Crystal record: Hf3Ti3CuTe2 (P-62m)

This crystal was derived from Zr6CuTe2 (P-62m) by replacing Zr by Hf, then replacing 50% of the Hf by Ti in an ordered pattern.

Method
Our DFT code relaxed the cell in r2SCAN, with our DFT code's soft PAW datasets, plane waves to 500 eV, Gaussian smearing of 0.1 eV. A copy was also relaxed with the hybrid HSE06 (our DFT code), PBEsol (our DFT code) and the machine-learned potential PET-OMAD-S.

Computing times, on virtual CPUs of a shared AMD EPYC server
Method | k-points | One run
r2SCAN (our DFT code) | 5×5×8 | 75 s on 1 CPU
r2SCAN (GPAW) | 5×5×8 | not given
PBEsol (our DFT code) | 5×5×8 | 47 s on 1 CPU
r2SCAN+SOC (our DFT code) | 5×5×8 | 98 s on 2 CPUs
HSE06 (our DFT code) | 5×5×8 | 62 s on 8 CPUs
PET-OMAD-S | n/a | under 1 s on 1 CPU
PBEsol+DMFT (w2dynamics) | 10×6×6 | not given
One run is the wall time to compute the 9-atom cell from scratch, at fixed geometry with those k-points, plus any analysis of its bands, orbitals and charges, which differs between methods. DMFT's k-points and times are for primitive cells, which can have fewer atoms, and one run covers its bands and all the iterations of its loop.

HSE06 tends to make a metal's bands too wide and its moments too large, so a GGA is often nearer to measurement. The density of states is a broadened average over interpolated bands, and can be 20% or more from the value at the Fermi level itself.

Structure
The crystal is hexagonal, P-62m (No. 189), with a = 7.429 Å, c = 3.654 Å. Its sites are Cu 1a (0, 0, 0); Ti 3f (0, 0.4049, 0); Hf 3g (0, 0.7578, 1/2); Te 2d (1/3, 2/3, 1/2).

Stability
At 0 K, PET-OMAD-S finds no imaginary vibration in a supercell of 18 atoms. Its r2SCAN energy of mixing from Hf6CuTe2 and Ti6CuTe2 in the P-62m structure is +54 meV/atom.

Properties
Method | Formation energy (eV/atom) | Volume per atom (Å³) | Bulk modulus (GPa) | Density of states within 0.4 eV of E_F (states/eV per atom)
r2SCAN | −0.363 | 19.40 | n/a | 0.64
HSE06 | −0.355 | 19.34 | n/a | 0.43
PBEsol | −0.358 | 18.89 | n/a | 0.76
PET-OMAD-S | −0.376 | 18.87 | 120 | n/a

It has no band gap in r2SCAN, and the states at the Fermi level are mainly Ti d and Hf d. It has none in HSE06 either. Dynamical mean-field theory (PBEsol+DMFT in w2dynamics; U = 3.7 eV and J = 0.57 eV on Ti d; a static U of 2 eV on Te p) describes the paramagnet at 600 K. Such results depend on U and J, and some true Mott insulators stay metals. The paramagnet is a Fermi liquid. It has a mass enhancement of 1.1 and no large unscreened d moment.